Relaxed structures: VWO5

Biaxial strain was applied to VWO5 in the (001) plane. Positive strain is tensile. Indices refer to the conventional cell of the ordered crystal (Pmm2). The atoms and the rest of the lattice relaxed, so that the only stress is the imposed one.

VWO5 (Pmm2), +1.5% biaxial strain in the (001) plane, spin-polarized, relaxed in PBE (VASP):
{"group": "Pmm2", "cell": {"a": 3.899, "b": 12.477, "c": 3.816}, "sites": [["O", "1a", 0, 0, 0.0121], ["O", "1d", 0.5, 0.5, 0.9949], ["O", "2g", 0, 0.1527, 0.5128], ["O", "2g", 0, 0.316, 0.0057], ["O", "2h", 0.5, 0.17, 0.0119], ["O", "2h", 0.5, 0.348, 0.5105], ["V", "2h", 0.5, 0.3581, 0.9389], ["W", "2g", 0, 0.154, 0.0167]]}

VWO5 (Pmm2), +3% biaxial strain in the (001) plane, spin-polarized, relaxed in PBE (VASP):
{"group": "Pmm2", "cell": {"a": 3.957, "b": 12.662, "c": 3.803}, "sites": [["O", "1a", 0, 0, 0.0097], ["O", "1d", 0.5, 0.5, 0.9966], ["O", "2g", 0, 0.1517, 0.5105], ["O", "2g", 0, 0.3129, 0.0052], ["O", "2h", 0.5, 0.1686, 0.0101], ["O", "2h", 0.5, 0.3486, 0.513], ["V", "2h", 0.5, 0.3587, 0.9448], ["W", "2g", 0, 0.1532, 0.0133]]}

VWO5 (Pmm2), +4.5% biaxial strain in the (001) plane, spin-polarized, relaxed in PBE (VASP):
{"group": "Pmm2", "cell": {"a": 4.015, "b": 12.846, "c": 3.79}, "sites": [["O", "1a", 0, 0, 0.0076], ["O", "1d", 0.5, 0.5, 0.9985], ["O", "2g", 0, 0.1504, 0.5085], ["O", "2g", 0, 0.3095, 0.0045], ["O", "2h", 0.5, 0.1669, 0.0083], ["O", "2h", 0.5, 0.3494, 0.5147], ["V", "2h", 0.5, 0.3595, 0.9504], ["W", "2g", 0, 0.1523, 0.0106]]}

VWO5 (Pmm2), +4.5% biaxial strain in the (001) plane, other dimensions held, spin-polarized, relaxed in PBE (VASP):
{"group": "Pmm2", "cell": {"a": 4.015, "b": 12.846, "c": 3.83}, "sites": [["O", "1a", 0, 0, 0.0078], ["O", "1d", 0.5, 0.5, 0.9976], ["O", "2g", 0, 0.1506, 0.5085], ["O", "2g", 0, 0.3098, 0.0039], ["O", "2h", 0.5, 0.1674, 0.0088], ["O", "2h", 0.5, 0.3497, 0.5172], ["V", "2h", 0.5, 0.3593, 0.9461], ["W", "2g", 0, 0.1524, 0.0128]]}
